Computed properties of HfZrSnC (P-3m1)

This crystal was built from ScZrSnC (P-3m1) by replacing Sc by Hf.

Our DFT code relaxed the cell in r2SCAN, with our DFT code's soft PAW datasets, plane waves to 500 eV, Gaussian smearing of 0.1 eV. A copy was also relaxed with the hybrid HSE06 (our DFT code) and PBEsol (our DFT code).

Computing times, on virtual CPUs of a shared AMD EPYC server
Method | k-points | One run
r2SCAN (our DFT code) | 12×12×3 | 52 s on 1 CPU
PBEsol (our DFT code) | 12×12×3 | 29 s on 1 CPU
r2SCAN+SOC (our DFT code) | 12×12×3 | 57 s on 2 CPUs
HSE06 (our DFT code) | 10×10×3 | 44 s on 6 CPUs
HSEsol (our DFT code) | 10×10×3 | 36 s on 6 CPUs
One run is the wall time to compute the 8-atom cell from scratch, at fixed geometry with those k-points, plus any analysis of its bands, orbitals and charges, which differs between methods.

The formation energy's elemental references include diamond-cubic C. The resistivity is only the part that phonons cause in a perfect, ordered crystal, by the Boltzmann equation with harmonic phonons and no thermal expansion. In tests, half of 74 compounds measured 1.1 to 2 times r2SCAN's value, or 1.2 to 2.1 times PBEsol's, in part from their defects. A quarter measured more, carbides often several times as much, and a few about a third less than was computed. Spin-orbit coupling is left out, and can matter with Hf: in tests with Ta, W, Re, Ir and Pt, leaving it out put the resistivity 4 to 36% low. The mean over directions is the inverse of the mean conductivity, and is near a polycrystal's value. HSE06 tends to make a metal's bands too wide and its moments too large, so a GGA is often nearer to measurement.

Formation energy (eV/atom): r2SCAN gives −0.889, HSE06 gives −0.898, PBEsol gives −0.873
Volume per atom (Å³): r2SCAN gives 17.69, HSE06 gives 17.58, PBEsol gives 17.26
Resistivity from phonons at 300 K (mean over directions), in μΩ cm: r2SCAN gives 16.9, PBEsol gives 17.3
Bulk modulus (GPa): HSE06 gives 144, PBEsol gives 144

It has no band gap in r2SCAN, and the states at the Fermi level are mainly Zr d and Hf d. It has none in HSE06 or HSEsol either. r2SCAN-L in the program VASP has no result, as it failed a test of convergence.

At 0 K, r2SCAN finds no imaginary vibration in a supercell of 256 atoms.

Trigonal, P-3m1 (No. 164), with a = 3.358 Å, c = 14.495 Å
C 1a (0, 0, 0), 1b (0, 0, 1/2)
Hf 2d (1/3, 2/3, 0.0839)
Zr 2d (1/3, 2/3, 0.4137)
Sn 2d (2/3, 1/3, 0.2475)